Relaxed structures: MgCd3SeTe3

In MgCd3SeTe3, every Cd atom was replaced by Zn or Hg. Each began in the structure of MgCd3SeTe3, and the atoms and the lattice relaxed within its symmetry.

MgCd3SeTe3 (P3m1), relaxed in PBEsol (VASP):
{"group": "P3m1", "cell": {"a": 4.51, "c": 14.745}, "sites": [["Cd", "1a", 0, 0, 0.2611], ["Cd", "1c", "2/3", "1/3", 0.0031], ["Cd", "1c", "2/3", "1/3", 0.4905], ["Mg", "1a", 0, 0, 0.7451], ["Se", "1a", 0, 0, 0.4404], ["Te", "1a", 0, 0, 0.9346], ["Te", "1c", "2/3", "1/3", 0.1934], ["Te", "1c", "2/3", "1/3", 0.6817]]}

MgCd3SeTe3 (P3m1), relaxed in M06-SX (VASP):
{"group": "P3m1", "cell": {"a": 4.527, "c": 14.819}, "sites": [["Cd", "1a", 0, 0, 0.262], ["Cd", "1c", "2/3", "1/3", 0.0025], ["Cd", "1c", "2/3", "1/3", 0.4914], ["Mg", "1a", 0, 0, 0.7445], ["Se", "1a", 0, 0, 0.441], ["Te", "1a", 0, 0, 0.9327], ["Te", "1c", "2/3", "1/3", 0.1931], ["Te", "1c", "2/3", "1/3", 0.6828]]}

MgZn3SeTe3 (P3m1), relaxed in r2SCAN (VASP):
{"group": "P3m1", "cell": {"a": 4.288, "c": 14.206}, "sites": [["Mg", "1a", 0, 0, 0.7486], ["Se", "1a", 0, 0, 0.4344], ["Te", "1a", 0, 0, 0.9454], ["Te", "1c", "2/3", "1/3", 0.1966], ["Te", "1c", "2/3", "1/3", 0.67], ["Zn", "1a", 0, 0, 0.261], ["Zn", "1c", "2/3", "1/3", 0.0105], ["Zn", "1c", "2/3", "1/3", 0.4836]]}

MgZn3SeTe3 (P3m1), relaxed in HSE06 (VASP):
{"group": "P3m1", "cell": {"a": 4.304, "c": 14.249}, "sites": [["Mg", "1a", 0, 0, 0.7483], ["Se", "1a", 0, 0, 0.435], ["Te", "1a", 0, 0, 0.9446], ["Te", "1c", "2/3", "1/3", 0.1963], ["Te", "1c", "2/3", "1/3", 0.6707], ["Zn", "1a", 0, 0, 0.2612], ["Zn", "1c", "2/3", "1/3", 0.0098], ["Zn", "1c", "2/3", "1/3", 0.484]]}

MgZn3SeTe3 (P3m1), relaxed in M06-SX (VASP):
{"group": "P3m1", "cell": {"a": 4.274, "c": 14.186}, "sites": [["Mg", "1a", 0, 0, 0.7485], ["Se", "1a", 0, 0, 0.435], ["Te", "1a", 0, 0, 0.9445], ["Te", "1c", "2/3", "1/3", 0.1964], ["Te", "1c", "2/3", "1/3", 0.67], ["Zn", "1a", 0, 0, 0.2616], ["Zn", "1c", "2/3", "1/3", 0.0104], ["Zn", "1c", "2/3", "1/3", 0.4836]]}

MgHg3SeTe3 (P3m1), relaxed in r2SCAN (VASP):
{"group": "P3m1", "cell": {"a": 4.567, "c": 14.909}, "sites": [["Hg", "1a", 0, 0, 0.2597], ["Hg", "1c", "2/3", "1/3", 0.0023], ["Hg", "1c", "2/3", "1/3", 0.4929], ["Mg", "1a", 0, 0, 0.7444], ["Se", "1a", 0, 0, 0.4401], ["Te", "1a", 0, 0, 0.9332], ["Te", "1c", "2/3", "1/3", 0.1925], ["Te", "1c", "2/3", "1/3", 0.6849]]}

MgHg3SeTe3 (P3m1), relaxed in HSE06 (VASP):
{"group": "P3m1", "cell": {"a": 4.56, "c": 14.867}, "sites": [["Hg", "1a", 0, 0, 0.2573], ["Hg", "1c", "2/3", "1/3", 0.002], ["Hg", "1c", "2/3", "1/3", 0.4939], ["Mg", "1a", 0, 0, 0.7455], ["Se", "1a", 0, 0, 0.4396], ["Te", "1a", 0, 0, 0.934], ["Te", "1c", "2/3", "1/3", 0.1929], ["Te", "1c", "2/3", "1/3", 0.6849]]}

MgHg3SeTe3 (P3m1), relaxed in M06-SX (VASP):
{"group": "P3m1", "cell": {"a": 4.556, "c": 14.848}, "sites": [["Hg", "1a", 0, 0, 0.2581], ["Hg", "1c", "2/3", "1/3", 0.002], ["Hg", "1c", "2/3", "1/3", 0.4943], ["Mg", "1a", 0, 0, 0.7448], ["Se", "1a", 0, 0, 0.4403], ["Te", "1a", 0, 0, 0.9325], ["Te", "1c", "2/3", "1/3", 0.1929], ["Te", "1c", "2/3", "1/3", 0.6852]]}

MgZn3SeTe3 (P3m1), held on the lattice of MgCd3SeTe3, relaxed in PBEsol (VASP):
{"group": "P3m1", "cell": {"a": 4.51, "c": 14.745}, "sites": [["Mg", "1a", 0, 0, 0.7463], ["Se", "1a", 0, 0, 0.4329], ["Te", "1a", 0, 0, 0.9476], ["Te", "1c", "2/3", "1/3", 0.1976], ["Te", "1c", "2/3", "1/3", 0.67], ["Zn", "1a", 0, 0, 0.2605], ["Zn", "1c", "2/3", "1/3", 0.011], ["Zn", "1c", "2/3", "1/3", 0.484]]}

MgZn3SeTe3 (P3m1), held on the lattice of MgCd3SeTe3, relaxed in r2SCAN (VASP):
{"group": "P3m1", "cell": {"a": 4.547, "c": 14.856}, "sites": [["Mg", "1a", 0, 0, 0.7456], ["Se", "1a", 0, 0, 0.4331], ["Te", "1a", 0, 0, 0.9461], ["Te", "1c", "2/3", "1/3", 0.1973], ["Te", "1c", "2/3", "1/3", 0.6714], ["Zn", "1a", 0, 0, 0.2607], ["Zn", "1c", "2/3", "1/3", 0.0104], ["Zn", "1c", "2/3", "1/3", 0.4854]]}

MgZn3SeTe3 (P3m1), held on the lattice of MgCd3SeTe3, relaxed in HSE06 (VASP):
{"group": "P3m1", "cell": {"a": 4.547, "c": 14.871}, "sites": [["Mg", "1a", 0, 0, 0.7458], ["Se", "1a", 0, 0, 0.4338], ["Te", "1a", 0, 0, 0.9453], ["Te", "1c", "2/3", "1/3", 0.197], ["Te", "1c", "2/3", "1/3", 0.6722], ["Zn", "1a", 0, 0, 0.2609], ["Zn", "1c", "2/3", "1/3", 0.0095], ["Zn", "1c", "2/3", "1/3", 0.4855]]}

MgZn3SeTe3 (P3m1), held on the lattice of MgCd3SeTe3, relaxed in M06-SX (VASP):
{"group": "P3m1", "cell": {"a": 4.527, "c": 14.819}, "sites": [["Mg", "1a", 0, 0, 0.7458], ["Se", "1a", 0, 0, 0.4336], ["Te", "1a", 0, 0, 0.9458], ["Te", "1c", "2/3", "1/3", 0.1973], ["Te", "1c", "2/3", "1/3", 0.6711], ["Zn", "1a", 0, 0, 0.261], ["Zn", "1c", "2/3", "1/3", 0.0103], ["Zn", "1c", "2/3", "1/3", 0.485]]}
